Relaxed structures: Cd4Zn3Te7

In Cd4Zn3Te7, one Cd atom in 12 (site 1 of 4) was replaced by Ag, In or Tl. All runs used one cell of 42 atoms, in which the atoms and the lattice relaxed.

Cd4Zn3Te7 (R3m), relaxed in HSE06:
{"group": "R3m", "cell": {"a": 4.508, "c": 77.761}, "sites": [["Cd", "3a", 0, 0, 0.1458], ["Cd", "3a", 0, 0, 0.2849], ["Cd", "3a", 0, 0, 0.4292], ["Cd", "3a", 0, 0, 0.7127], ["Te", "3a", 0, 0, 0.0326], ["Te", "3a", 0, 0, 0.1822], ["Te", "3a", 0, 0, 0.3214], ["Te", "3a", 0, 0, 0.4656], ["Te", "3a", 0, 0, 0.6048], ["Te", "3a", 0, 0, 0.749], ["Te", "3a", 0, 0, 0.8936], ["Zn", "3a", 0, 0, 0.5706], ["Zn", "3a", 0, 0, 0.8593], ["Zn", "3a", 0, 0, 0.9984]]}

Ag substituting for Cd (site 1 of 4) in Cd4Zn3Te7 (R3m), 1 in 12, relaxed in r2SCAN:
42
Lattice="-0.0015 7.7572 -0.0043 6.7158 3.8773 -0.0086 -2.2138 -1.2781 -25.8823" pbc="T T T"
Zn 0.016 2.584 -25.789
Zn 4.484 2.6 -25.793
Zn 2.26 6.477 -25.79
Te 2.251 3.89 -24.969
Te 0.015 7.762 -24.969
Te 4.497 7.768 -24.976
Cd 2.253 3.887 -22.151
Cd 4.49 7.765 -22.157
Cd 0.015 0.009 -22.147
Te 2.255 1.302 -21.072
Te 0.015 5.181 -21.072
Te 4.493 5.18 -21.076
Zn 2.253 1.301 -18.429
Zn 0.013 5.179 -18.429
Zn 4.491 5.179 -18.434
Te 0.015 2.595 -17.624
Te 4.493 2.594 -17.628
Te 2.253 6.473 -17.629
Zn 0.015 2.595 -14.971
Zn 4.493 2.594 -14.976
Zn 2.253 6.473 -14.977
Te 0.017 0.009 -14.164
Te 2.255 3.888 -14.168
Te 4.493 7.766 -14.172
Cd 2.253 3.894 -11.337
Cd 0.019 7.762 -11.337
Cd 4.488 7.763 -11.341
Te 2.256 1.307 -10.265
Te 0.013 5.18 -10.26
Te 4.498 5.178 -10.27
Cd 0.039 5.194 -7.429
Cd 4.462 5.194 -7.442
Cd 2.25 9.026 -7.442
Te 0.015 2.593 -6.371
Te 4.491 2.594 -6.376
Te 2.256 6.475 -6.334
Ag 2.242 6.467 -3.583
Cd 0 2.583 -3.539
Cd 4.475 2.587 -3.544
Te 2.24 3.935 -2.532
Te 0.049 7.731 -2.532
Te 4.435 7.733 -2.537

Ag substituting for Cd (site 1 of 4) in Cd4Zn3Te7 (R3m), 1 in 12, relaxed in PBEsol:
42
Lattice="-0.0005 7.6885 -0.0032 6.6577 3.8438 -0.0064 -2.2007 -1.2706 -25.5905" pbc="T T T"
Zn 0.015 2.561 -25.502
Zn 4.444 2.577 -25.505
Zn 2.241 6.42 -25.503
Te 2.23 3.856 -24.696
Te 0.015 7.692 -24.696
Te 4.458 7.7 -24.701
Cd 0.014 0.008 -21.904
Cd 2.234 3.852 -21.907
Cd 4.452 7.696 -21.912
Te 2.234 1.29 -20.842
Te 0.014 5.134 -20.842
Te 4.453 5.134 -20.845
Zn 2.231 1.288 -18.22
Zn 0.01 5.132 -18.219
Zn 4.45 5.132 -18.223
Te 0.012 2.569 -17.426
Te 4.45 2.569 -17.429
Te 2.231 6.414 -17.43
Zn 0.01 2.569 -14.792
Zn 4.449 2.568 -14.795
Zn 2.229 6.413 -14.796
Te 0.011 0.006 -13.998
Te 2.23 3.851 -14.001
Te 4.449 7.694 -14.004
Cd 2.227 3.854 -11.199
Cd 0.012 7.69 -11.199
Cd 4.443 7.691 -11.201
Te 2.228 1.291 -10.142
Te 0.006 5.129 -10.139
Te 4.451 5.129 -10.146
Cd 0.035 5.146 -7.337
Cd 4.417 5.146 -7.346
Cd 2.226 8.941 -7.346
Te 0.009 2.567 -6.3
Te 4.447 2.568 -6.303
Te 2.23 6.413 -6.246
Cd 0.002 2.562 -3.496
Cd 4.439 2.565 -3.499
Ag 2.223 6.41 -3.535
Te 2.222 3.908 -2.518
Te 0.057 7.659 -2.518
Te 4.39 7.661 -2.522

Ag substituting for Cd (site 1 of 4) in Cd4Zn3Te7 (R3m), 1 in 12, relaxed in HSE06:
42
Lattice="0.0002 7.7739 -0.0003 6.7327 3.8871 -0.0005 -2.2429 -1.2949 -25.9775" pbc="T T T"
Zn -0.001 2.58 -25.874
Zn 4.478 2.596 -25.875
Zn 2.252 6.483 -25.875
Te 2.239 3.889 -25.046
Te -0.001 7.768 -25.046
Te 4.491 7.776 -25.047
Cd -0.002 -0.001 -22.218
Cd 2.243 3.886 -22.219
Cd 4.487 7.773 -22.219
Te 2.243 1.295 -21.154
Te -0.001 5.182 -21.153
Te 4.487 5.182 -21.154
Zn 2.244 1.296 -18.494
Zn 0 5.182 -18.494
Zn 4.489 5.183 -18.495
Te 0 2.591 -17.681
Te 4.488 2.591 -17.681
Te 2.244 6.478 -17.682
Zn 0.002 2.592 -15.015
Zn 4.49 2.592 -15.015
Zn 2.246 6.479 -15.017
Te 0.002 0.001 -14.197
Te 2.246 3.889 -14.197
Te 4.49 7.775 -14.197
Cd 2.248 3.895 -11.364
Cd 0.009 7.773 -11.364
Cd 4.488 7.774 -11.364
Te 2.248 1.303 -10.298
Te 0 5.183 -10.297
Te 4.497 5.183 -10.298
Cd 0.032 5.201 -7.468
Cd 4.463 5.201 -7.469
Cd 2.248 9.038 -7.469
Te 0.003 2.593 -6.403
Te 4.491 2.593 -6.403
Te 2.248 6.48 -6.364
Cd -0.001 2.59 -3.573
Cd 4.487 2.591 -3.574
Ag 2.244 6.478 -3.604
Te 2.243 3.936 -2.545
Te 0.042 7.748 -2.545
Te 4.445 7.749 -2.545

In substituting for Cd (site 1 of 4) in Cd4Zn3Te7 (R3m), 1 in 12, relaxed in r2SCAN:
42
Lattice="-0.0009 7.7845 -0.001 6.7403 3.8915 -0.0021 -2.2408 -1.2937 -26.0827" pbc="T T T"
Zn 0.003 2.585 -25.868
Zn 4.487 2.602 -25.869
Zn 2.259 6.494 -25.872
Te 2.238 3.901 -25.094
Te 0.003 7.772 -25.094
Te 4.508 7.793 -25.096
Cd 2.243 3.898 -22.258
Cd 0.002 7.779 -22.258
Cd 4.5 7.788 -22.259
Te 2.25 1.3 -21.204
Te 0.001 5.19 -21.188
Te 4.497 5.19 -21.205
Zn 2.251 1.3 -18.554
Zn 4.498 5.191 -18.555
Zn 0.002 5.191 -18.541
Te 0.004 2.595 -17.752
Te 4.496 2.598 -17.753
Te 2.253 6.491 -17.759
Zn 0.004 2.596 -15.099
Zn 4.496 2.597 -15.1
Zn 2.252 6.49 -15.109
Te 2.25 3.899 -14.298
Te 0.007 7.785 -14.298
Te 4.496 7.786 -14.298
Cd 2.25 3.905 -11.472
Cd 0.012 7.781 -11.472
Cd 4.49 7.782 -11.472
Te 2.252 1.315 -10.399
Te -0.008 5.185 -10.396
Te 4.511 5.185 -10.4
Cd 2.253 1.35 -7.583
Cd -0.036 5.169 -7.579
Cd 4.542 5.168 -7.584
Te 2.254 6.492 -6.638
Te 0.006 2.598 -6.429
Te 4.499 2.598 -6.43
In 2.24 6.483 -3.687
Cd -0.002 2.594 -3.598
Cd 4.492 2.593 -3.599
Te -0.029 0.016 -2.455
Te 2.246 3.859 -2.456
Te 4.516 7.797 -2.461

In substituting for Cd (site 1 of 4) in Cd4Zn3Te7 (R3m), 1 in 12, relaxed in PBEsol:
42
Lattice="-0.0019 7.7395 -0.0012 6.6997 3.8681 -0.0023 -2.2265 -1.2855 -25.6583" pbc="T T T"
Zn 0.004 2.579 -25.424
Zn 4.468 2.583 -25.426
Zn 2.239 6.453 -25.427
Te 2.232 3.876 -24.722
Te 0.003 7.736 -24.722
Te 4.476 7.745 -24.723
Cd 2.231 3.873 -21.906
Cd 0 7.736 -21.906
Cd 4.47 7.741 -21.906
Te 2.236 1.292 -20.881
Te 0.001 5.161 -20.87
Te 4.469 5.16 -20.882
Zn 2.238 1.292 -18.245
Zn 0.002 5.162 -18.237
Zn 4.47 5.161 -18.246
Te 0.004 2.581 -17.476
Te 4.47 2.583 -17.477
Te 2.239 6.453 -17.479
Zn 0.004 2.581 -14.837
Zn 4.47 2.582 -14.838
Zn 2.238 6.452 -14.84
Te 2.237 3.873 -14.067
Te 0.004 7.742 -14.067
Te 4.471 7.742 -14.067
Cd 0.004 0.002 -11.277
Cd 2.236 3.872 -11.278
Cd 4.472 7.742 -11.278
Te 2.239 1.293 -10.22
Te 0.005 5.163 -10.216
Te 4.472 5.162 -10.221
Cd 2.238 1.313 -7.442
Cd -0.012 5.153 -7.436
Cd 4.489 5.151 -7.443
Te 0.005 2.582 -6.359
Te 4.472 2.582 -6.36
Te 2.24 6.454 -6.398
Cd -0.003 2.58 -3.577
Cd 4.464 10.316 -3.579
In 2.227 6.446 -3.526
Te 4.507 7.762 -2.453
Te -0.046 0.027 -2.448
Te 2.233 3.816 -2.449

Tl substituting for Cd (site 1 of 4) in Cd4Zn3Te7 (R3m), 1 in 12, spin-polarized, relaxed in r2SCAN:
42
Lattice="-0.0002 7.7936 -0.0004 6.7492 3.8966 -0.0008 -2.2474 -1.2975 -26.0941" pbc="T T T"
Zn 0.001 2.581 -25.874
Zn 4.485 2.607 -25.875
Zn 2.265 6.504 -25.877
Te 2.236 3.906 -25.089
Te 0.001 7.777 -25.089
Te 4.514 7.802 -25.09
Cd 2.245 3.901 -22.257
Cd 0.001 7.787 -22.257
Cd 4.504 7.796 -22.258
Te 2.25 1.3 -21.206
Te 0 5.196 -21.19
Te 4.501 5.196 -21.207
Zn 2.251 1.301 -18.558
Zn 4.502 5.196 -18.558
Zn 0 5.196 -18.546
Te 0.002 2.597 -17.757
Te 4.5 2.6 -17.757
Te 2.253 6.497 -17.766
Zn 0.002 2.598 -15.104
Zn 4.5 2.599 -15.105
Zn 2.253 6.496 -15.117
Te 2.251 3.903 -14.307
Te 0.006 7.792 -14.307
Te 4.498 7.793 -14.307
Cd 2.252 3.915 -11.48
Cd 0.016 7.786 -11.48
Cd 4.488 7.787 -11.48
Te 2.252 1.323 -10.415
Te -0.017 5.186 -10.413
Te 4.522 5.186 -10.416
Cd 2.253 1.376 -7.593
Cd -0.06 5.161 -7.591
Cd 4.568 5.16 -7.594
Te 2.254 6.497 -6.762
Te 0.004 2.6 -6.422
Te 4.503 2.6 -6.422
Tl 2.245 6.492 -3.734
Cd -0.002 2.597 -3.58
Cd 4.498 2.597 -3.58
Te -0.077 0.043 -2.431
Te 2.249 3.808 -2.431
Te 4.571 7.835 -2.434

Tl substituting for Cd (site 1 of 4) in Cd4Zn3Te7 (R3m), 1 in 12, spin-polarized, relaxed in PBEsol:
42
Lattice="-0.0003 7.725 -0.0004 6.6896 3.8623 -0.0007 -2.2278 -1.2862 -25.8262" pbc="T T T"
Zn 0.001 2.56 -25.605
Zn 4.447 2.584 -25.606
Zn 2.245 6.446 -25.608
Te 2.217 3.872 -24.838
Te 0.001 7.709 -24.838
Te 4.475 7.734 -24.838
Cd 2.224 3.867 -22.032
Cd 0.001 7.718 -22.032
Cd 4.465 7.728 -22.032
Te 2.23 1.289 -20.995
Te -0.001 5.15 -20.977
Te 4.461 5.15 -20.996
Zn 2.231 1.29 -18.365
Zn 0 5.15 -18.351
Zn 4.462 5.15 -18.365
Te 0.002 2.574 -17.575
Te 4.459 2.577 -17.576
Te 2.233 6.44 -17.584
Zn 2.232 6.439 -14.952
Zn 0.001 2.574 -14.941
Zn 4.46 2.576 -14.941
Te 2.23 3.868 -14.156
Te 0.005 7.723 -14.156
Te 4.458 7.724 -14.156
Cd 2.231 3.877 -11.357
Cd 0.013 7.718 -11.357
Cd 4.45 7.719 -11.357
Te 2.232 1.307 -10.305
Te -0.015 5.142 -10.303
Te 4.478 5.141 -10.306
Cd 2.232 1.351 -7.514
Cd -0.051 5.121 -7.512
Cd 4.516 5.12 -7.515
Te 2.233 6.44 -6.65
Te 0.002 2.576 -6.371
Te 4.462 2.576 -6.372
Tl 2.226 6.436 -3.666
Cd -0.001 2.575 -3.567
Cd 4.46 2.574 -3.567
Te -0.081 0.047 -2.414
Te 2.23 3.769 -2.415
Te 4.538 7.77 -2.417

Tl substituting for Cd (site 1 of 4) in Cd4Zn3Te7 (R3m), 1 in 12, spin-polarized, relaxed in HSE06:
42
Lattice="0.0006 7.8206 0 6.7738 3.9108 0.0001 -2.2582 -1.3038 -26.1197" pbc="T T T"
Zn -0.004 2.587 -25.911
Zn 4.497 2.614 -25.911
Zn 2.271 6.525 -25.916
Te 2.242 3.916 -25.114
Te -0.003 7.803 -25.114
Te 4.526 7.826 -25.114
Cd 2.252 3.914 -22.28
Cd 0.001 7.814 -22.28
Cd 4.519 7.822 -22.28
Te 2.257 1.304 -21.242
Te -0.002 5.212 -21.228
Te 4.516 5.213 -21.242
Zn 2.258 1.305 -18.58
Zn -0.001 5.213 -18.57
Zn 4.517 5.213 -18.58
Te 0 2.605 -17.773
Te 4.514 2.608 -17.773
Te 2.259 6.518 -17.78
Zn 0.001 2.606 -15.105
Zn 4.515 2.608 -15.105
Zn 2.26 6.518 -15.117
Te 2.258 3.916 -14.301
Te 0.005 7.818 -14.301
Te 4.513 7.819 -14.3
Cd 2.258 3.926 -11.468
Cd 0.014 7.813 -11.468
Cd 4.503 7.813 -11.467
Te 2.258 1.326 -10.419
Te -0.019 5.203 -10.419
Te 4.535 5.203 -10.419
Cd 2.26 1.377 -7.59
Cd -0.062 5.177 -7.59
Cd 4.58 5.179 -7.59
Te 2.259 6.517 -6.78
Te 0.002 2.607 -6.438
Te 4.516 2.609 -6.437
Tl 2.263 6.52 -3.746
Cd 0.006 2.605 -3.584
Cd 4.517 2.613 -3.584
Te -0.071 0.04 -2.454
Te 2.257 3.829 -2.454
Te 4.594 7.866 -2.46
